Relaxed structures: HfTiP

In HfTiP, one Hf atom in 9 was replaced by Sc, Mn or Zr. All runs used one cell of 27 atoms, in which the atoms and the lattice relaxed.

HfTiP (P31m), relaxed in r2SCAN:
{"group": "P31m", "cell": {"a": 6.774, "c": 3.623}, "sites": [["Hf", "3c", 0, 0.5911, 0.0004], ["P", "1a", 0, 0, 0.9996], ["P", "2b", "1/3", "2/3", 0.5002], ["Ti", "3c", 0, 0.2473, 0.4996]]}

HfTiP (P31m), relaxed in PBEsol:
{"group": "P31m", "cell": {"a": 6.721, "c": 3.595}, "sites": [["Hf", "3c", 0, 0.4098, 0.9996], ["P", "1a", 0, 0, 0.0004], ["P", "2b", "1/3", "2/3", 0.4998], ["Ti", "3c", 0, 0.7521, 0.5004]]}

HfTiP (P31m), relaxed in HSE06:
{"group": "P31m", "cell": {"a": 6.747, "c": 3.626}, "sites": [["Hf", "3c", 0, 0.4086, 0.9996], ["P", "1a", 0, 0, 0.0004], ["P", "2b", "1/3", "2/3", 0.4999], ["Ti", "3c", 0, 0.7545, 0.5003]]}

Sc substituting for Hf in HfTiP (P31m), 1 in 9, relaxed in r2SCAN:
27
Lattice="3.3833 -5.8708 -3.6325 -6.7667 0 -3.6326 3.3833 5.8708 -3.6325" pbc="T T T"
Ti 0.843 -1.444 -9.082
Ti -1.677 0 -9.077
Ti 0.843 1.444 -9.082
Hf -1.379 -2.392 -7.269
P 0.001 0 -7.266
Hf 2.767 0 -7.259
Hf -1.379 2.392 -7.269
P -3.379 -1.965 -5.451
Ti -1.679 0 -5.455
P -3.379 1.965 -5.451
P 0.002 -3.906 -5.446
P 3.384 -1.963 -5.45
Ti 0.836 -1.445 -5.44
Ti 0.836 1.445 -5.44
P 3.384 1.963 -5.45
P 0.002 3.906 -5.446
Hf 2.007 -3.475 -3.635
Hf -1.379 -2.401 -3.629
P -6.763 0 -3.634
Sc -4.011 0 -3.635
P -0.032 0 -3.629
Hf 2.762 0 -3.64
Hf -1.379 2.401 -3.629
Hf 2.007 3.475 -3.635
Ti 0.84 -1.444 -1.822
Ti -1.685 0 -1.81
Ti 0.84 1.444 -1.822

Sc substituting for Hf in HfTiP (P31m), 1 in 9, relaxed in PBEsol:
27
Lattice="3.3559 -5.8264 -3.604 -6.7117 0 -3.604 3.3559 5.8264 -3.604" pbc="T T T"
Ti 0.838 -1.436 -9.012
Ti -1.667 0 -9.006
Ti 0.838 1.436 -9.012
Hf -1.37 -2.379 -7.212
P 0 0 -7.208
Hf 2.75 0 -7.202
Hf -1.37 2.379 -7.212
P 0.002 -3.877 -5.405
P -3.351 -1.949 -5.408
P 3.356 -1.948 -5.407
Ti 0.831 -1.438 -5.398
Ti -1.67 0 -5.411
Ti 0.831 1.438 -5.398
P -3.351 1.949 -5.408
P 3.356 1.948 -5.407
P 0.002 3.877 -5.405
Hf 1.988 -3.444 -3.605
Hf -1.37 -2.387 -3.601
Sc -3.973 0 -3.606
P -0.029 0 -3.6
Hf 2.746 0 -3.61
Hf -1.37 2.387 -3.601
Hf 1.988 3.444 -3.605
Ti 0.836 -1.437 -1.806
Ti -1.677 0 -1.798
Ti 0.836 1.437 -1.806
P 0.002 0 -0.002

Sc substituting for Hf in HfTiP (P31m), 1 in 9, relaxed in HSE06:
27
Lattice="3.3726 -5.847 -3.6328 -6.7454 0 -3.633 3.3726 5.847 -3.6328" pbc="T T T"
Ti 0.835 -1.428 -9.083
Ti -1.66 0 -9.077
Ti 0.835 1.428 -9.083
Hf -1.375 -2.379 -7.27
P 0.001 0 -7.266
Hf 2.755 0 -7.262
Hf -1.375 2.379 -7.27
P -3.37 -1.957 -5.451
P 3.373 -1.955 -5.451
Ti -1.662 0 -5.451
P -3.37 1.957 -5.451
P 3.373 1.955 -5.451
P 0.001 -3.891 -5.449
Ti 0.828 -1.43 -5.44
Ti 0.828 1.43 -5.44
P 0.001 3.891 -5.449
Hf 2.001 -3.465 -3.636
Hf -1.373 -2.388 -3.631
P -6.74 0 -3.633
Sc -4.002 0 -3.635
P -0.028 0 -3.628
Hf 2.749 0 -3.639
Hf -1.373 2.388 -3.631
Hf 2.001 3.465 -3.636
Ti 0.832 -1.429 -1.819
Ti -1.668 0 -1.814
Ti 0.832 1.429 -1.819

Mn substituting for Hf in HfTiP (P31m), 1 in 9, spin-polarized, relaxed in r2SCAN:
27
Lattice="3.3761 -5.8668 -3.6141 -6.7512 0 -3.6132 3.3761 5.8668 -3.6141" pbc="T T T"
Hf -1.372 -2.374 -7.231
P 0 0 -7.245
Hf 2.768 0 -7.217
P 6.686 0 -7.235
Hf -1.372 2.374 -7.231
Ti -2.497 -4.445 -5.467
Ti -2.497 4.445 -5.467
P 0.009 -3.886 -5.425
P -3.362 -1.98 -5.411
P 3.382 -1.986 -5.426
Ti 0.841 -1.43 -5.41
Ti -1.708 0 -5.405
Ti 5.048 0 -5.408
Ti 0.841 1.43 -5.41
P -3.362 1.98 -5.411
P 3.382 1.986 -5.426
P 0.009 3.886 -5.425
Hf 2.008 -3.479 -3.612
Hf -1.375 -2.383 -3.612
Mn -4.04 0 -3.624
P -0.034 0 -3.587
Hf 2.768 0 -3.622
Hf -1.375 2.383 -3.612
Hf 2.008 3.479 -3.612
Ti 0.874 -1.418 -1.771
Ti -1.742 0 -1.832
Ti 0.874 1.418 -1.771

Mn substituting for Hf in HfTiP (P31m), 1 in 9, spin-polarized, relaxed in PBEsol:
27
Lattice="3.3489 -5.8118 -3.5757 -6.6983 0 -3.5761 3.3489 5.8118 -3.5757" pbc="T T T"
Hf -1.37 -2.361 -7.152
P 0 0 -7.168
P 6.623 0 -7.158
Hf -1.37 2.361 -7.152
Hf 2.754 0 -7.147
Ti -2.478 -4.401 -5.414
P 0.004 -3.864 -5.38
P 3.354 -1.967 -5.369
Ti 0.838 -1.424 -5.36
Ti 0.838 1.424 -5.36
P 3.354 1.967 -5.369
P 0.004 3.864 -5.38
Ti -2.478 4.401 -5.414
P -3.342 -1.948 -5.343
Ti -1.696 0 -5.34
Ti 5.002 0 -5.348
P -3.342 1.948 -5.343
Hf 1.983 -3.436 -3.573
Hf -1.37 -2.366 -3.577
Mn -3.98 0 -3.583
P -0.017 0 -3.551
Hf 2.754 0 -3.579
Hf -1.37 2.366 -3.577
Hf 1.983 3.436 -3.573
Ti -1.73 0 -1.826
Ti 0.872 -1.405 -1.741
Ti 0.872 1.405 -1.741

Mn substituting for Hf in HfTiP (P31m), 1 in 9, spin-polarized, relaxed in HSE06:
27
Lattice="3.366 -5.8519 -3.6217 -6.7315 0 -3.6211 3.366 5.8519 -3.6217" pbc="T T T"
Ti -1.68 0 -9.045
P 0.006 0 -7.259
Hf -1.367 -2.363 -7.247
Hf 2.754 0 -7.23
P 6.669 0 -7.25
Hf -1.367 2.363 -7.247
Ti -2.497 -4.438 -5.473
Ti -2.497 4.438 -5.473
P 0.008 -3.871 -5.431
P -3.354 -1.978 -5.43
P 3.372 -1.976 -5.437
Ti 0.833 -1.419 -5.419
Ti -1.685 0 -5.415
Ti 0.833 1.419 -5.419
P -3.354 1.978 -5.43
P 3.372 1.976 -5.437
P 0.008 3.871 -5.431
Hf 2.005 -3.474 -3.621
Hf -1.368 -2.372 -3.62
Mn -4.037 0 -3.635
P -0.03 0 -3.593
Hf 2.753 0 -3.631
Hf -1.368 2.372 -3.62
Hf 2.005 3.474 -3.621
Ti 0.858 -1.413 -1.78
Ti -1.721 0 -1.834
Ti 0.858 1.413 -1.78

Zr substituting for Hf in HfTiP (P31m), 1 in 9, relaxed in r2SCAN:
27
Lattice="3.3876 -5.8739 -3.6276 -6.775 0 -3.6275 3.3876 5.8739 -3.6276" pbc="T T T"
Ti 0.837 -1.449 -9.064
Ti -1.677 0 -9.063
Ti 0.837 1.449 -9.064
Hf -1.38 -2.401 -7.258
P -0.001 0 -7.253
Hf 2.773 0 -7.254
P 6.766 0 -7.254
Hf -1.38 2.401 -7.258
P -3.385 -1.969 -5.451
P -3.385 1.969 -5.451
P 0.001 -3.905 -5.434
P 3.389 -1.96 -5.441
Ti 0.839 -1.448 -5.439
Ti -1.68 0 -5.447
Ti 0.839 1.448 -5.439
P 3.389 1.96 -5.441
P 0.001 3.905 -5.434
Hf 2.003 -3.472 -3.629
Hf -1.383 -2.403 -3.627
Zr -3.997 0 -3.631
P -0.013 0 -3.627
Hf 2.769 0 -3.63
Hf -1.383 2.403 -3.627
Hf 2.003 3.472 -3.629
Ti 0.835 -1.452 -1.818
Ti -1.68 0 -1.81
Ti 0.835 1.452 -1.818

Zr substituting for Hf in HfTiP (P31m), 1 in 9, relaxed in PBEsol:
27
Lattice="3.361 -5.8278 -3.5992 -6.7219 0 -3.5991 3.361 5.8278 -3.5992" pbc="T T T"
Ti 0.832 -1.442 -8.993
Ti -1.668 0 -8.993
Ti 0.832 1.442 -8.993
Hf -1.373 -2.387 -7.201
P 0 0 -7.196
Hf 2.757 0 -7.198
P 6.715 0 -7.197
Hf -1.373 2.387 -7.201
P 0.001 -3.876 -5.392
P -3.359 -1.952 -5.407
P 3.363 -1.944 -5.399
Ti 0.835 -1.44 -5.396
Ti -1.67 0 -5.403
Ti 0.835 1.44 -5.396
P 3.363 1.944 -5.399
P -3.359 1.952 -5.407
P 0.001 3.876 -5.392
Hf 1.984 -3.44 -3.601
Hf -1.375 -2.389 -3.599
Zr -3.961 0 -3.603
P -0.011 0 -3.599
Hf 2.754 0 -3.601
Hf -1.375 2.389 -3.599
Hf 1.984 3.44 -3.601
Ti 0.831 -1.444 -1.803
Ti -1.67 0 -1.796
Ti 0.831 1.444 -1.803

Zr substituting for Hf in HfTiP (P31m), 1 in 9, relaxed in HSE06:
27
Lattice="3.3735 -5.8496 -3.6292 -6.747 0 -3.6291 3.3735 5.8496 -3.6292" pbc="T T T"
Ti 0.827 -1.434 -9.069
Ti -1.656 0 -9.069
Ti 0.827 1.434 -9.069
Hf -1.374 -2.389 -7.26
P 0 0 -7.256
Hf 2.759 0 -7.258
P 6.743 0 -7.257
Hf -1.374 2.389 -7.26
P -3.372 -1.958 -5.45
P -3.372 1.958 -5.45
P 0 -3.893 -5.439
P 3.375 -1.95 -5.444
Ti 0.829 -1.433 -5.442
Ti -1.659 0 -5.448
Ti 0.829 1.433 -5.442
P 3.375 1.95 -5.444
P 0 3.893 -5.439
Hf 1.995 -3.459 -3.631
Hf -1.377 -2.391 -3.629
Zr -3.983 0 -3.632
P -0.011 0 -3.629
Hf 2.756 0 -3.631
Hf -1.377 2.391 -3.629
Hf 1.995 3.459 -3.631
Ti 0.826 -1.436 -1.818
Ti -1.659 0 -1.812
Ti 0.826 1.436 -1.818
